Relaxed structures from a DFT study of O on Sb's site in AlSb (F-43m)

They can include metastable forms and reference structures, such as a clean host or a free molecule. Learned potentials proposed many of the starting structures, and made any amorphous part.

A periodic cell (Al64OSb63, charge -1), relaxed in r2SCAN+rVV10:
128
Lattice="-12.3163 0 12.3163 0 12.3163 12.3163 -12.3163 12.3163 0" pbc="T T T"
Al -6.132 3.074 3.082
Al -3.099 6.202 3.102
Al -6.182 9.238 3.081
Al -15.282 12.374 3.077
Sb -13.664 14.017 4.427
Sb -10.771 10.824 4.494
Sb -4.621 4.634 4.633
Sb -7.702 7.678 4.624
Al -12.312 12.373 6.044
Al -15.377 9.238 6.139
Al -9.252 9.259 6.114
Al -15.331 15.392 6.094
Al -9.233 3.062 6.184
Al -12.307 6.129 6.181
Al -6.18 6.139 6.199
Al -0.021 6.201 6.18
Al -3.104 9.275 6.179
Al -18.429 12.328 6.159
Sb -13.83 10.825 7.625
Sb -10.76 7.679 7.713
Sb -4.631 7.704 7.708
Sb -7.711 10.784 7.678
Sb -16.946 13.911 7.709
Sb -10.777 13.862 7.653
Sb -13.871 16.95 7.701
Sb -7.722 4.601 7.753
Al -15.374 6.16 9.226
Al -6.169 9.246 9.246
Al -12.314 9.274 9.189
Al -15.395 12.328 9.19
Al -9.245 12.335 9.217
Al -12.319 15.388 9.21
Al -12.284 3.083 9.31
Al -9.286 6.077 9.347
Al -3.121 6.141 9.258
Al -21.48 12.345 9.29
Al -12.322 21.553 9.258
Al -18.6 15.335 9.363
Sb -13.854 7.746 10.739
Sb -16.936 10.801 10.747
Sb -7.714 7.694 10.791
Sb -10.776 10.79 10.763
Sb -4.601 10.783 10.789
Sb -13.866 13.859 10.758
Sb -7.681 13.857 10.762
Sb -16.991 16.92 10.8
Sb -10.77 16.917 10.755
Sb -13.863 19.994 10.781
Sb -10.756 4.472 10.978
Sb -20.266 13.958 11.026
Al -18.53 12.346 12.241
Al -15.305 3.071 12.335
Al -12.328 6.19 12.274
Al -15.403 9.262 12.296
Al -9.246 9.251 12.324
Al -12.321 12.327 12.303
Al -6.137 12.335 12.325
Al -15.424 15.377 12.311
Al -9.227 15.388 12.306
Al -12.313 18.446 12.309
Al -15.35 21.578 12.331
Al -18.584 18.397 12.363
Al -24.17 12.323 12.559
Al -22.348 14.956 13.111
O -22.773 13.087 13.536
Sb -16.946 7.719 13.841
Sb -20.003 10.732 13.781
Sb -13.862 10.791 13.85
Sb -16.98 13.845 13.839
Sb -20.216 16.791 13.831
Sb -13.866 16.913 13.845
Sb -7.676 16.919 13.848
Sb -16.949 19.996 13.838
Sb -10.764 19.982 13.842
Sb -13.867 4.711 13.863
Sb -10.781 7.709 13.861
Sb -7.684 10.79 13.855
Sb -10.772 13.855 13.853
Sb -4.574 13.863 13.858
Sb -13.731 23.143 13.851
Al -21.796 12.322 14.932
Al -11.977 3.234 15.056
Al -12.314 9.256 15.394
Al -15.417 12.332 15.378
Al -9.223 12.326 15.401
Al -18.55 15.401 15.362
Al -12.321 15.387 15.397
Al -15.418 18.447 15.386
Al -9.23 18.446 15.391
Al -21.51 18.506 15.406
Al -12.325 21.5 15.403
Al -18.425 21.59 15.391
Sb -20.202 13.792 16.718
Sb -16.96 10.794 16.925
Sb -10.771 10.792 16.941
Sb -13.86 13.844 16.937
Sb -7.678 13.858 16.944
Sb -16.961 16.896 16.919
Sb -10.768 16.912 16.942
Sb -23.101 17.028 16.945
Sb -13.862 19.963 16.941
Sb -19.975 20.063 16.932
Sb -16.864 23.141 16.91
Sb -13.873 7.745 16.954
Al -18.57 12.344 18.385
Al -21.575 15.388 18.382
Al -9.217 9.262 18.481
Al -12.3 12.332 18.494
Al -15.404 15.383 18.48
Al -18.466 18.474 18.453
Sb -13.849 10.794 20.036
Sb -16.931 13.812 20.007
Sb -20.004 16.889 19.953
Sb -13.843 16.894 20.039
Sb -23.077 20.036 20.025
Sb -16.917 20.006 19.993
Sb -19.983 23.116 20.015
Sb -10.759 13.845 20.056
Al -18.452 15.389 21.529
Al -21.539 18.43 21.506
Al -18.453 21.546 21.533
Al -15.309 12.343 21.647
Sb -19.96 19.934 23.041
Sb -16.875 16.89 23.079
Sb -23.023 23.048 23.078
Sb -13.64 13.791 23.28
Al -18.425 18.43 24.618
Al -21.503 21.46 24.579

A periodic cell (Al64OSb63, charge -3), relaxed in r2SCAN+rVV10:
128
Lattice="-12.3163 0 12.3163 0 12.3163 12.3163 -12.3163 12.3163 0" pbc="T T T"
Al -11.983 12.181 0.324
Al -6.133 3.08 3.08
Al -9.245 6.174 3.07
Al -12.315 9.241 3.137
Al -15.3 12.328 3.07
Sb -10.706 10.947 4.385
Sb -13.65 13.939 4.434
Sb -4.59 4.626 4.612
Sb -7.715 7.729 4.599
Al -9.318 9.336 6.033
Al -12.277 12.301 6.05
Al -6.173 6.167 6.137
Al -15.321 15.335 6.057
Al -9.235 3.079 6.181
Al -12.31 6.14 6.208
Al -15.373 9.234 6.171
Al -18.444 12.322 6.19
Sb -7.721 10.807 7.62
Sb -10.774 13.866 7.646
Sb -7.702 4.629 7.721
Sb -10.757 7.728 7.683
Sb -4.632 7.703 7.682
Sb -13.837 10.822 7.668
Sb -16.937 13.913 7.71
Sb -13.866 16.919 7.658
Al -3.104 6.128 9.209
Al -0.021 9.211 9.202
Al -12.313 9.262 9.214
Al -6.188 9.275 9.185
Al -15.413 12.326 9.223
Al -9.237 12.333 9.198
Al -12.31 15.39 9.203
Al -12.3 3.026 9.348
Al -9.264 6.147 9.275
Al -15.373 6.152 9.261
Al -18.463 9.233 9.261
Al -21.568 12.323 9.329
Al -18.581 15.344 9.32
Sb -4.624 10.782 10.749
Sb -13.856 7.74 10.779
Sb -7.697 7.718 10.764
Sb -16.966 10.82 10.798
Sb -10.768 10.798 10.771
Sb -13.864 13.87 10.767
Sb -7.685 13.862 10.762
Sb -16.97 16.922 10.768
Sb -10.783 16.933 10.767
Sb -13.878 19.986 10.754
Sb -10.75 4.579 10.884
Sb -20.199 13.927 10.983
Al -15.28 3.027 12.334
Al -18.425 6.142 12.324
Al -12.324 6.183 12.312
Al -6.181 6.157 12.313
Al -21.5 9.245 12.315
Al -3.107 9.216 12.297
Al -15.422 9.26 12.322
Al -9.232 9.252 12.321
Al -12.319 12.332 12.312
Al -6.136 12.331 12.313
Al -15.425 15.391 12.323
Al -9.224 15.405 12.306
Al -12.313 18.485 12.318
Al -18.577 12.3 12.36
Al -21.786 15.388 12.736
Sb -13.873 23.008 13.846
Sb -13.735 4.566 13.888
Sb -16.956 7.732 13.883
Sb -10.762 7.71 13.869
Sb -13.861 10.796 13.862
Sb -7.681 10.793 13.862
Sb -20.261 10.964 13.925
Sb -16.982 13.867 13.859
Sb -10.771 13.872 13.861
Sb -4.582 13.851 13.866
Sb -13.864 16.936 13.85
Sb -7.686 16.936 13.861
Sb -19.996 16.972 13.908
Sb -16.946 19.999 13.86
Sb -10.781 20.034 13.85
O -22.812 14.738 14.102
Al -22.466 12.88 14.504
Al -24.181 15.364 15.147
Al -18.608 9.348 15.317
Al -15.353 6.143 15.364
Al -12.311 9.251 15.398
Al -15.431 12.332 15.394
Al -9.225 12.332 15.407
Al -12.325 15.405 15.408
Al -21.502 18.537 15.445
Al -15.407 18.462 15.413
Al -18.428 21.593 15.411
Al -18.543 15.349 15.477
Sb -20.26 13.722 16.69
Sb -13.865 7.715 16.933
Sb -17.009 10.809 16.91
Sb -10.769 10.792 16.95
Sb -13.869 13.861 16.947
Sb -10.771 16.936 16.946
Sb -23.039 16.968 16.943
Sb -16.877 23.136 16.946
Sb -7.676 13.859 16.955
Sb -16.94 16.914 16.952
Sb -13.851 19.975 16.966
Sb -19.968 20.083 16.98
Al -12.317 6.15 18.445
Al -15.445 9.273 18.441
Al -18.586 12.438 18.361
Al -21.474 15.352 18.405
Al -12.318 12.329 18.495
Al -15.396 15.399 18.52
Al -18.456 18.478 18.492
Al -21.54 21.591 18.521
Sb -13.884 10.781 20.006
Sb -16.926 13.815 20.022
Sb -10.766 13.851 20.048
Sb -19.996 16.914 20.009
Sb -23.089 19.992 19.998
Sb -16.914 20.015 20.036
Sb -13.821 16.892 20.081
Sb -20.003 23.134 20.071
Al -21.537 18.462 21.543
Al -15.319 12.364 21.629
Al -18.427 15.4 21.554
Sb -16.866 16.894 23.131
Sb -19.985 19.976 23.1
Sb -23.108 23.004 23.067
Sb -13.657 13.712 23.289

A periodic cell (Al64OSb63, charge -2, atomic moments summing to 0.3 μB), relaxed in r2SCAN+rVV10:
128
Lattice="-12.3163 0 12.3163 0 12.3163 12.3163 -12.3163 12.3163 0" pbc="T T T"
Al -12.004 12.15 0.308
Al -6.14 3.065 3.076
Al -12.322 9.222 3.132
Al -15.306 12.318 3.065
Sb -10.727 10.938 4.388
Sb -13.649 13.925 4.429
Sb -4.601 4.617 4.607
Sb -7.72 7.719 4.597
Al -9.304 9.333 6.033
Al -6.177 6.16 6.137
Al -12.28 12.301 6.061
Al -15.318 15.346 6.054
Al -9.24 3.065 6.176
Al -12.308 6.129 6.206
Al -15.374 9.228 6.17
Al -18.448 12.313 6.185
Sb -7.72 10.795 7.631
Sb -10.769 13.859 7.648
Sb -7.708 4.618 7.714
Sb -10.755 7.725 7.678
Sb -4.633 7.691 7.682
Sb -13.84 10.817 7.667
Sb -16.934 13.903 7.7
Sb -13.86 16.909 7.663
Al -3.106 6.115 9.208
Al -0.02 9.186 9.203
Al -12.313 9.259 9.211
Al -6.189 9.255 9.19
Al -15.411 12.323 9.222
Al -9.238 12.324 9.202
Al -12.306 15.378 9.209
Al -9.216 18.445 9.23
Al -12.302 3.018 9.344
Al -15.373 6.145 9.26
Al -9.262 6.137 9.273
Al -18.463 9.228 9.259
Al -21.568 12.317 9.326
Al -18.578 15.349 9.316
Sb -13.86 7.74 10.774
Sb -7.702 7.706 10.768
Sb -16.965 10.816 10.793
Sb -10.769 10.788 10.768
Sb -4.625 10.758 10.756
Sb -7.685 13.845 10.767
Sb -13.863 13.86 10.768
Sb -16.967 16.91 10.772
Sb -10.778 16.919 10.768
Sb -13.879 19.966 10.754
Sb -10.76 4.569 10.889
Sb -20.202 13.923 10.982
Al -15.287 3.018 12.332
Al -18.427 6.129 12.325
Al -6.182 6.144 12.313
Al -12.327 6.189 12.307
Al -21.502 9.225 12.31
Al -9.235 9.246 12.32
Al -3.111 9.189 12.296
Al -15.423 9.258 12.321
Al -12.32 12.32 12.312
Al -6.137 12.313 12.315
Al -15.421 15.379 12.325
Al -9.225 15.387 12.308
Al -12.313 18.466 12.318
Al -18.569 12.303 12.353
Al -21.796 15.383 12.756
Sb -10.783 20.019 13.849
Sb -13.882 22.99 13.847
Sb -13.739 4.565 13.874
Sb -16.957 7.727 13.88
Sb -10.762 7.704 13.87
Sb -13.862 10.787 13.863
Sb -7.68 10.778 13.864
Sb -20.248 10.947 13.905
Sb -4.585 13.841 13.862
Sb -16.981 13.86 13.862
Sb -10.773 13.855 13.86
Sb -13.863 16.92 13.854
Sb -7.688 16.924 13.859
Sb -19.995 16.959 13.919
Sb -16.948 19.98 13.867
O -22.806 14.684 14.128
Al -22.458 12.809 14.497
Al -24.181 15.375 15.146
Al -18.603 9.338 15.33
Al -15.359 6.136 15.369
Al -12.311 9.246 15.398
Al -15.428 12.324 15.393
Al -9.227 12.316 15.405
Al -12.324 15.387 15.408
Al -15.403 18.444 15.417
Al -21.5 18.534 15.445
Al -9.248 18.475 15.384
Al -18.428 21.58 15.412
Al -18.533 15.344 15.483
Sb -20.244 13.72 16.704
Sb -13.864 7.705 16.929
Sb -17 10.796 16.912
Sb -13.865 13.844 16.948
Sb -10.773 16.924 16.944
Sb -23.027 16.958 16.949
Sb -16.878 23.126 16.944
Sb -10.768 10.778 16.952
Sb -7.681 13.847 16.952
Sb -16.932 16.901 16.963
Sb -13.852 19.965 16.967
Sb -19.966 20.071 16.983
Al -12.318 6.141 18.446
Al -15.441 9.254 18.442
Al -18.579 12.408 18.369
Al -21.464 15.344 18.414
Al -12.317 12.313 18.496
Al -15.388 15.38 18.523
Al -18.452 18.468 18.497
Al -21.537 21.58 18.521
Sb -13.876 10.758 20.007
Sb -16.921 13.799 20.027
Sb -10.769 13.841 20.048
Sb -19.986 16.902 20.016
Sb -23.081 19.977 19.998
Sb -16.913 20.01 20.036
Sb -13.821 16.885 20.082
Sb -20.004 23.126 20.07
Al -15.318 12.324 21.63
Al -18.426 15.38 21.56
Sb -16.866 16.885 23.128
Sb -19.982 19.966 23.098
Sb -23.103 22.989 23.063
Sb -13.665 13.704 23.283

A periodic cell (Al64OSb63, atomic moments summing to 0.3 μB), relaxed in r2SCAN+rVV10:
128
Lattice="-12.3163 0 12.3163 0 12.3163 12.3163 -12.3163 12.3163 0" pbc="T T T"
Al -6.154 3.086 3.084
Al -0.033 3.13 3.114
Al -3.125 6.21 3.115
Al -12.31 9.258 3.072
Al -6.209 9.289 3.086
Al -15.354 12.336 3.072
Sb -10.755 10.931 4.446
Sb -4.655 4.65 4.644
Sb -7.728 7.722 4.616
Sb -13.891 13.905 4.651
Al -9.269 9.319 6.094
Al -18.45 12.319 6.141
Al -12.311 12.337 6.113
Al -3.124 3.121 6.204
Al -12.306 6.157 6.159
Al -6.2 6.188 6.185
Al -0.038 6.21 6.206
Al -3.107 9.279 6.182
Sb -7.728 4.621 7.721
Sb -10.76 7.698 7.699
Sb -4.634 7.716 7.713
Sb -13.833 10.778 7.665
Sb -7.716 10.798 7.687
Sb -16.973 13.867 7.738
Sb -10.784 13.865 7.682
Sb -13.881 16.964 7.735
Al -12.314 9.236 9.227
Al -6.171 9.255 9.248
Al -15.378 12.315 9.213
Al -9.251 12.333 9.236
Al -12.319 15.401 9.233
Al -12.312 3.071 9.259
Al -6.212 3.09 9.29
Al -9.27 6.094 9.322
Al -3.108 6.186 9.277
Al -0.007 9.288 9.286
Sb -16.897 10.748 10.745
Sb -13.832 7.673 10.769
Sb -7.716 7.695 10.793
Sb -10.78 10.779 10.774
Sb -4.61 10.798 10.792
Sb -20.06 13.815 10.82
Sb -13.857 13.856 10.769
Sb -7.695 13.862 10.773
Sb -16.96 16.937 10.806
Sb -10.772 16.935 10.769
Sb -13.855 20.036 10.803
Sb -10.765 4.448 10.932
Al -15.353 3.074 12.332
Al -18.45 6.139 12.314
Al -12.311 6.126 12.331
Al -15.376 9.217 12.311
Al -9.25 9.243 12.329
Al -18.443 12.281 12.277
Al -12.318 12.319 12.314
Al -6.158 12.333 12.328
Al -15.399 15.386 12.318
Al -9.236 15.397 12.314
Al -18.561 18.412 12.347
Al -12.308 18.474 12.317
Al -15.333 21.635 12.344
Al -24.139 12.548 12.555
Al -21.802 14.906 12.564
O -22.671 13.419 13.429
Sb -20.053 10.814 13.809
Sb -16.946 13.845 13.844
Sb -20.172 16.766 13.843
Sb -13.853 16.93 13.847
Sb -16.937 20.015 13.837
Sb -10.768 20.024 13.843
Sb -13.686 23.245 13.835
Sb -13.894 4.663 13.895
Sb -16.973 7.739 13.859
Sb -10.784 7.691 13.863
Sb -13.856 10.775 13.852
Sb -7.694 10.778 13.859
Sb -10.774 13.856 13.854
Sb -4.604 13.866 13.862
Sb -7.693 16.935 13.853
Al -21.794 12.55 14.899
Al -12.32 9.241 15.4
Al -15.398 12.32 15.385
Al -9.234 12.318 15.396
Al -18.498 15.387 15.387
Al -12.315 15.395 15.393
Al -21.571 18.442 15.391
Al -15.397 18.472 15.382
Al -9.241 18.477 15.385
Al -18.465 21.551 15.393
Sb -20.175 13.838 16.759
Sb -16.96 10.808 16.935
Sb -10.772 10.775 16.934
Sb -13.852 13.849 16.93
Sb -7.692 13.857 16.935
Sb -16.934 16.917 16.917
Sb -10.77 16.931 16.931
Sb -20.01 19.991 16.911
Sb -13.841 20.01 16.918
Sb -16.904 23.096 16.913
Sb -13.881 7.738 16.959
Sb -23.134 16.981 16.975
Al -18.56 12.352 18.407
Al -21.571 15.391 18.432
Al -12.307 12.32 18.475
Al -15.395 15.383 18.473
Al -9.24 15.387 18.478
Al -18.467 18.46 18.456
Al -21.549 21.535 18.456
Al -15.381 21.546 18.459
Sb -13.855 10.805 20.033
Sb -16.934 13.837 20.012
Sb -10.766 13.845 20.025
Sb -20.011 16.911 19.981
Sb -13.842 16.919 20.013
Sb -16.917 19.994 19.992
Sb -19.981 23.066 19.975
Sb -23.096 20.055 20.051
Al -18.466 15.394 21.543
Al -21.549 18.455 21.527
Al -15.382 18.462 21.545
Al -18.452 21.532 21.531
Al -21.515 24.597 21.521
Al -15.328 12.348 21.634
Sb -16.904 16.911 23.089
Sb -19.981 19.971 23.06
Sb -23.046 23.129 23.13
Sb -13.682 13.835 23.249
Al -21.513 21.516 24.593

A periodic cell (Al27OSb26, charge +1), relaxed in r2SCAN+rVV10:
54
Lattice="9.2372 0 -9.2372 0 9.2372 -9.2372 9.2372 9.2372 0" pbc="T T T"
O 11.151 10.385 -17.326
Sb 13.742 13.701 -16.999
Sb 17.11 17.057 -16.971
Sb 10.806 7.819 -14.052
Sb 13.733 10.73 -14.044
Sb 13.919 16.885 -13.954
Sb 16.965 13.811 -13.9
Sb 7.595 10.79 -13.779
Sb 10.814 13.97 -13.757
Al 9.29 9.246 -12.383
Al 12.329 12.26 -12.367
Al 15.438 15.359 -12.38
Al 12.381 18.422 -12.416
Al 12.277 6.184 -12.313
Al 15.385 9.271 -12.324
Sb 7.782 7.645 -10.869
Sb 13.909 13.796 -10.855
Sb 13.854 7.71 -10.788
Sb 4.598 10.698 -10.767
Sb 10.781 10.778 -10.8
Sb 10.883 16.974 -10.754
Sb 10.829 4.46 -10.673
Sb 17.1 10.736 -10.668
Sb 7.694 13.884 -10.733
Al 9.286 6.127 -9.268
Al 6.251 9.18 -9.322
Al 12.309 9.236 -9.256
Al 15.416 12.26 -9.268
Al 12.37 15.308 -9.302
Al 15.381 6.183 -9.211
Al 9.249 12.302 -9.245
Al 0.498 9.44 -9.029
Al 2.875 11.815 -9.042
Sb 7.57 4.735 -7.755
Sb 4.589 7.735 -7.817
Sb 10.776 7.695 -7.72
Sb 7.695 10.762 -7.733
Sb 13.849 10.777 -7.722
Sb 10.792 13.853 -7.726
Al 2.853 9.44 -6.687
Al 12.326 6.132 -6.228
Al 15.432 9.247 -6.231
Al 9.252 9.253 -6.188
Al 6.144 12.3 -6.192
Al 12.308 12.305 -6.176
Al 9.248 15.385 -6.18
Al 6.057 6.268 -6.118
Al 8.81 3.537 -5.764
Sb 4.562 4.647 -4.621
Sb 7.695 7.75 -4.627
Sb 10.792 10.763 -4.627
Al 0.018 3.066 -3.076
Al 6.064 3.163 -2.994
Al 9.191 6.266 -2.992

A periodic cell (Al64OSb63, charge -1), relaxed in r2SCAN+rVV10:
128
Lattice="-12.3163 0 12.3163 0 12.3163 12.3163 -12.3163 12.3163 0" pbc="T T T"
Al -6.142 3.072 3.069
Al -9.246 6.177 3.072
Al -12.314 9.323 3.068
Al -15.309 12.318 3.072
Al -11.787 14.844 3.148
Al -9.761 12.817 3.154
Sb -4.599 4.604 4.615
Sb -7.713 7.724 4.615
Sb -10.802 10.824 4.67
Sb -13.8 13.832 4.664
Al -6.15 6.17 6.132
Al -3.099 9.22 6.121
Al -12.32 18.436 6.149
Al -15.403 9.229 6.178
Al -9.248 9.26 6.168
Al -6.198 12.314 6.153
Al -15.367 15.391 6.161
Al -9.203 15.425 6.242
Al -12.378 12.253 6.265
Sb -7.695 4.627 7.671
Sb -10.795 7.704 7.702
Sb -4.622 7.699 7.697
Sb -7.701 10.772 7.732
Sb -16.931 13.844 7.698
Sb -10.787 13.845 7.731
Sb -13.864 16.94 7.729
Sb -13.908 10.724 7.808
Al -6.172 3.083 9.227
Al -9.24 6.149 9.228
Al -3.091 6.173 9.263
Al -12.335 9.18 9.308
Al -6.148 9.228 9.262
Al -15.451 12.303 9.303
Al -9.249 12.308 9.272
Al -12.325 15.388 9.264
Al -6.128 15.389 9.286
Al -9.242 18.505 9.283
Sb -10.808 4.605 10.725
Sb -20.037 13.826 10.723
Sb -13.869 7.627 10.844
Sb -7.705 7.68 10.786
Sb -17.006 10.765 10.839
Sb -10.787 10.757 10.807
Sb -4.598 10.788 10.782
Sb -7.694 13.848 10.803
Sb -13.876 13.853 10.802
Sb -16.958 16.933 10.787
Sb -10.787 16.941 10.798
Sb -13.847 20.039 10.783
Al -11.966 0.355 12.184
Al -9.608 2.715 12.176
Al -18.469 6.165 12.325
Al -15.428 9.209 12.332
Al -9.244 9.21 12.339
Al -12.333 12.305 12.332
Al -6.137 12.316 12.338
Al -15.421 15.394 12.335
Al -9.239 15.396 12.326
Al -18.567 18.387 12.349
Al -12.315 18.497 12.334
Al -15.293 21.658 12.345
Al -15.3 3.08 12.366
Al -12.33 6.045 12.373
Al -21.555 9.326 12.356
Al -18.582 12.31 12.364
O -23.118 13.871 12.705
Sb -20.235 16.719 13.737
Sb -16.929 20.023 13.809
Sb -13.634 23.317 13.767
Sb -10.781 7.649 13.862
Sb -16.945 7.683 13.912
Sb -13.878 10.76 13.859
Sb -7.687 10.76 13.863
Sb -16.983 13.858 13.857
Sb -10.784 13.854 13.859
Sb -4.58 13.851 13.868
Sb -7.698 16.938 13.861
Sb -13.872 16.95 13.861
Sb -10.781 20.054 13.864
Sb -13.594 4.338 14.003
Sb -20.289 11.033 13.982
Al -15.29 6.03 15.36
Al -12.319 9.21 15.381
Al -18.602 9.343 15.351
Al -15.429 12.315 15.382
Al -9.234 12.307 15.386
Al -18.575 15.396 15.366
Al -12.328 15.401 15.388
Al -21.558 18.372 15.371
Al -15.419 18.493 15.395
Al -18.457 21.529 15.397
Sb -13.854 7.663 16.919
Sb -16.976 10.778 16.921
Sb -10.783 10.764 16.912
Sb -13.874 13.853 16.912
Sb -7.693 13.854 16.92
Sb -16.994 16.934 16.89
Sb -10.785 16.945 16.921
Sb -20.019 19.956 16.891
Sb -13.863 20.061 16.9
Sb -16.89 23.086 16.901
Sb -20.072 13.866 16.959
Sb -23.084 16.868 16.957
Al -9.236 9.196 18.421
Al -12.321 12.315 18.446
Al -6.127 12.309 18.434
Al -15.441 15.397 18.426
Al -12.329 18.507 18.441
Al -9.241 15.396 18.454
Al -18.488 18.462 18.485
Sb -13.903 16.963 19.938
Sb -19.986 23.051 19.933
Sb -13.868 10.766 19.973
Sb -16.95 13.86 20.001
Sb -10.782 13.855 19.987
Sb -23.089 20.001 19.998
Sb -16.946 20.001 20.024
Sb -19.989 16.959 20.1
Al -12.319 9.245 21.529
Al -15.39 12.315 21.528
Al -9.202 12.271 21.465
Al -12.363 15.431 21.474
Al -15.404 18.46 21.562
Al -18.489 21.548 21.554
Sb -13.852 13.877 23.04
Sb -23.071 23.106 23.038
Sb -20.024 20.057 23.144
Sb -16.894 16.922 23.15

A periodic cell (Al27OSb26, charge -2, atomic moments summing to 0.3 μB), relaxed in r2SCAN+rVV10:
54
Lattice="9.2372 0 -9.2372 0 9.2372 -9.2372 9.2372 9.2372 0" pbc="T T T"
Al 15.434 15.472 -18.4
Al 9.993 10.078 -18.082
Sb 13.734 13.714 -17.102
Sb 17.099 17.141 -17.02
O 10.241 10.535 -16.207
Al 11.848 9.695 -15.642
Al 12.306 15.268 -15.457
Al 9.189 6.239 -15.418
Al 9.351 11.929 -15.401
Al 15.315 12.329 -15.446
Al 15.416 18.419 -15.408
Sb 10.769 7.814 -13.925
Sb 13.764 10.756 -13.939
Sb 10.728 13.779 -13.881
Sb 16.907 13.856 -13.917
Sb 13.838 16.845 -13.923
Sb 7.642 10.73 -13.771
Al 12.33 6.267 -12.364
Al 12.369 18.44 -12.357
Al 9.226 3.13 -12.329
Al 9.22 9.196 -12.251
Al 15.444 9.355 -12.28
Al 12.349 12.332 -12.315
Al 15.4 15.377 -12.326
Al 9.305 15.502 -12.261
Sb 4.683 10.773 -10.855
Sb 10.854 4.616 -10.821
Sb 13.903 7.748 -10.781
Sb 10.786 10.79 -10.761
Sb 7.699 7.626 -10.711
Sb 17.12 10.784 -10.653
Sb 7.736 13.941 -10.75
Sb 13.875 13.867 -10.74
Sb 10.806 17.133 -10.642
Al 2.812 11.887 -9.296
Al 6.23 3.085 -9.24
Al 9.294 6.069 -9.223
Al 3.119 6.241 -9.234
Al 6.139 9.226 -9.229
Al 12.341 9.251 -9.223
Al 9.262 12.355 -9.224
Sb 10.79 7.689 -7.696
Sb 7.701 10.796 -7.713
Sb 13.885 10.801 -7.681
Sb 10.794 13.923 -7.691
Sb 7.836 4.491 -7.617
Sb 4.503 7.862 -7.616
Al 3.096 3.12 -6.161
Al 6.193 6.218 -6.206
Al 9.26 9.267 -6.163
Sb 4.642 4.697 -4.644
Sb 7.715 7.751 -4.602
Sb 10.806 10.804 -4.617
Al 6.183 3.183 -3.07

A periodic cell (Al64OSb63, atomic moments summing to 0.3 μB), relaxed in r2SCAN+rVV10:
128
Lattice="-12.3163 0 12.3163 0 12.3163 12.3163 -12.3163 12.3163 0" pbc="T T T"
Al -11.931 12.308 0.384
Al -9.611 12.31 2.705
Al -3.089 6.175 3.088
Al -6.195 9.252 3.07
Sb -4.62 4.618 4.614
Sb -7.705 7.689 4.612
Sb -10.799 10.774 4.566
Sb -13.807 13.858 4.574
Al -3.06 3.087 6.139
Al -9.246 9.252 6.122
Al -12.311 12.292 6.142
Al -9.226 15.336 6.11
Al -6.158 6.161 6.158
Al -0.009 6.175 6.17
Al -3.089 9.257 6.172
Al -18.467 12.305 6.167
Sb -7.703 4.618 7.696
Sb -10.784 7.703 7.677
Sb -4.617 7.698 7.699
Sb -13.866 10.769 7.684
Sb -7.707 10.775 7.678
Sb -10.78 13.841 7.684
Sb -16.934 13.867 7.699
Sb -13.852 16.933 7.7
Al -9.228 6.177 9.226
Al -12.322 9.234 9.227
Al -6.145 9.257 9.227
Al -15.402 12.305 9.232
Al -9.241 12.306 9.23
Al -12.316 15.378 9.232
Al -6.142 15.36 9.227
Al -9.233 18.423 9.213
Al -15.393 18.477 9.241
Al -6.178 3.087 9.257
Al -12.304 21.569 9.277
Sb -10.796 4.634 10.767
Sb -13.869 7.697 10.764
Sb -7.69 7.714 10.769
Sb -16.949 10.769 10.767
Sb -10.78 10.768 10.772
Sb -4.597 10.777 10.79
Sb -13.862 13.843 10.771
Sb -7.694 13.837 10.773
Sb -20.059 13.857 10.825
Sb -16.934 16.933 10.782
Sb -10.778 16.912 10.776
Sb -13.848 20.007 10.786
Al -9.253 3.152 12.334
Al -12.322 6.179 12.311
Al -6.148 6.175 12.308
Al -15.406 9.234 12.31
Al -9.234 9.24 12.317
Al -18.491 12.292 12.322
Al -12.32 12.305 12.313
Al -6.149 12.308 12.322
Al -3.024 15.334 12.308
Al -15.402 15.378 12.317
Al -9.234 15.373 12.314
Al -6.133 18.422 12.317
Al -12.312 18.456 12.321
Al -9.199 21.485 12.286
Al -15.356 21.572 12.329
Sb -13.863 4.632 13.837
Sb -16.955 7.702 13.849
Sb -20.067 10.774 13.835
Sb -10.776 7.702 13.857
Sb -13.861 10.768 13.853
Sb -7.69 10.77 13.862
O -23.086 12.933 13.859
Sb -16.949 13.841 13.853
Sb -10.777 13.839 13.856
Sb -4.601 13.841 13.862
Sb -20.004 16.947 13.879
Sb -13.858 16.912 13.856
Sb -7.696 16.909 13.859
Sb -16.913 20.019 13.864
Sb -10.776 19.998 13.858
Sb -13.798 23.09 13.884
Al -12.296 3.151 15.379
Al -9.23 6.179 15.404
Al -12.316 9.24 15.399
Al -15.403 12.306 15.392
Al -9.233 12.306 15.4
Al -18.524 15.335 15.407
Al -12.32 15.372 15.399
Al -6.15 15.376 15.397
Al -15.421 18.423 15.4
Al -9.24 18.454 15.393
Al -18.463 21.55 15.403
Al -12.348 21.486 15.434
Al -15.376 24.609 15.395
Sb -20.216 13.755 16.734
Sb -13.864 7.714 16.943
Sb -16.955 10.775 16.926
Sb -10.771 10.769 16.942
Sb -13.86 13.837 16.939
Sb -7.69 13.842 16.943
Sb -23.071 16.948 16.946
Sb -16.963 16.875 16.935
Sb -10.774 16.909 16.937
Sb -20 20.014 16.95
Sb -16.92 23.084 16.946
Sb -13.879 19.937 16.96
Al -18.559 12.328 18.39
Al -12.311 12.307 18.483
Al -15.406 15.361 18.49
Al -9.237 15.375 18.483
Al -18.476 18.437 18.473
Al -12.316 18.423 18.499
Al -21.547 21.549 18.487
Al -15.397 21.517 18.478
Sb -13.843 10.776 20.037
Sb -16.932 13.796 20.017
Sb -10.772 13.84 20.032
Sb -20.014 16.875 19.987
Sb -13.851 16.878 20.044
Sb -23.085 20.018 20.037
Sb -16.934 19.976 20.015
Sb -20.003 23.084 20.03
Al -15.305 12.327 21.644
Al -12.325 15.335 21.608
Al -15.391 18.437 21.557
Al -18.472 21.517 21.553
Al -21.556 24.607 21.574
Sb -16.904 16.877 23.099
Sb -19.988 19.937 23.071
Sb -23.066 23.087 23.151
Sb -13.647 13.749 23.302
